Relaxed structures: La5NiTe2

Films of La5NiTe2 with (100) faces were cut to different thicknesses. Each has the bulk's composition, and bare surfaces. Indices refer to the conventional cell of the ordered crystal (Pbam). The in-plane lattice was held at the bulk's, and all atoms relaxed.

La5NiTe2 (Pbam), relaxed in PBEsol:
{"group": "Pbam", "cell": {"a": 8.057, "b": 12.547, "c": 4.603}, "sites": [["La", "2a", 0, 0, 0], ["La", "4g", 0.1239, 0.3032, 0], ["La", "4h", 0.2015, 0.5589, 0.5], ["Ni", "2c", 0, 0.5, 0], ["Te", "4h", 0.0894, 0.8234, 0.5]]}

The (100) surface of La5NiTe2 (Pbam), 4.0 Å film, relaxed in r2SCAN:
8
Lattice="12.8537 0 0 0 4.6332 0 0 0 16.247" pbc="T T F"
La 7.36 2.317 6.68
La 3.979 0 6.974
Te 10.661 2.317 7.618
La 0 0 8.124
Ni 6.427 0 8.124
Te 2.193 2.317 8.629
La 8.875 0 9.273
La 5.494 2.317 9.567

The (100) surface of La5NiTe2 (Pbam), 4.0 Å film, relaxed in PBEsol:
8
Lattice="12.5468 0 0 0 4.6012 0 0 0 16.247" pbc="T T F"
La 7.191 2.301 6.689
La 3.863 0 7.003
Te 10.406 2.301 7.647
La 0 0 8.124
Ni 6.273 0 8.124
Te 2.141 2.301 8.6
La 8.684 0 9.244
La 5.356 2.301 9.558

The (100) surface of La5NiTe2 (Pbam), 8.1 Å film, relaxed in r2SCAN:
16
Lattice="12.8537 0 0 0 4.6332 0 0 0 20.273" pbc="T T F"
La 7.27 2.317 6.571
La 3.997 0 7.111
Te 10.57 2.317 7.368
La 12.806 0 7.849
Ni 6.484 0 8.08
Te 2.141 2.317 8.676
La 8.974 0 9.227
La 5.6 2.317 9.671
La 12.027 2.317 10.602
La 2.547 0 11.046
Te 8.568 2.317 11.597
Ni 0.057 0 12.193
La 6.379 0 12.424
Te 4.143 2.317 12.905
La 10.424 0 13.162
La 0.843 2.317 13.702

The (100) surface of La5NiTe2 (Pbam), 8.1 Å film, relaxed in PBEsol:
16
Lattice="12.5468 0 0 0 4.6012 0 0 0 20.273" pbc="T T F"
La 7.09 2.301 6.742
La 3.88 0 7.172
Te 10.312 2.301 7.393
La 12.517 0 7.863
Ni 6.303 0 8.236
Te 2.086 2.301 8.69
La 8.838 0 9.306
La 5.435 2.301 9.776
La 11.709 2.301 10.497
La 2.564 0 10.967
Te 8.359 2.301 11.583
Ni 0.03 0 12.037
La 6.244 0 12.41
Te 4.038 2.301 12.88
La 10.153 0 13.101
La 0.817 2.301 13.531

The (100) surface of La5NiTe2 (Pbam), 12.1 Å film, relaxed in r2SCAN:
24
Lattice="12.8537 0 0 0 4.6332 0 0 0 24.299" pbc="T T F"
La 7.34 2.317 6.428
La 4.06 0 7.061
Te 10.648 2.317 7.286
La 0.027 0 7.837
Ni 6.571 0 7.95
Te 2.236 2.317 8.67
La 9.045 0 9.106
La 5.684 2.317 9.557
La 12.113 2.317 10.546
La 2.525 0 11.055
Te 8.694 2.317 11.473
Ni 0 0 12.15
La 6.427 0 12.15
Te 4.16 2.317 12.826
La 10.328 0 13.244
La 0.741 2.317 13.753
La 7.17 2.317 14.742
La 3.809 0 15.193
Te 10.617 2.317 15.629
Ni 6.283 0 16.349
La 12.827 0 16.462
Te 2.206 2.317 17.013
La 8.794 0 17.238
La 5.514 2.317 17.871

The (100) surface of La5NiTe2 (Pbam), 12.1 Å film, relaxed in PBEsol:
24
Lattice="12.5468 0 0 0 4.6012 0 0 0 24.299" pbc="T T F"
La 7.188 2.301 6.586
La 3.949 0 7.181
Te 10.41 2.301 7.411
La 0.061 0 7.885
Ni 6.416 0 8.08
Te 2.177 2.301 8.756
La 8.885 0 9.213
La 5.531 2.301 9.665
La 11.806 2.301 10.563
La 2.502 0 11.053
Te 8.477 2.301 11.492
Ni 0 0 12.15
La 6.273 0 12.15
Te 4.07 2.301 12.807
La 10.045 0 13.246
La 0.741 2.301 13.736
La 7.015 2.301 14.634
La 3.662 0 15.086
Te 10.37 2.301 15.543
Ni 6.13 0 16.219
La 12.486 0 16.414
Te 2.137 2.301 16.888
La 8.598 0 17.118
La 5.358 2.301 17.713
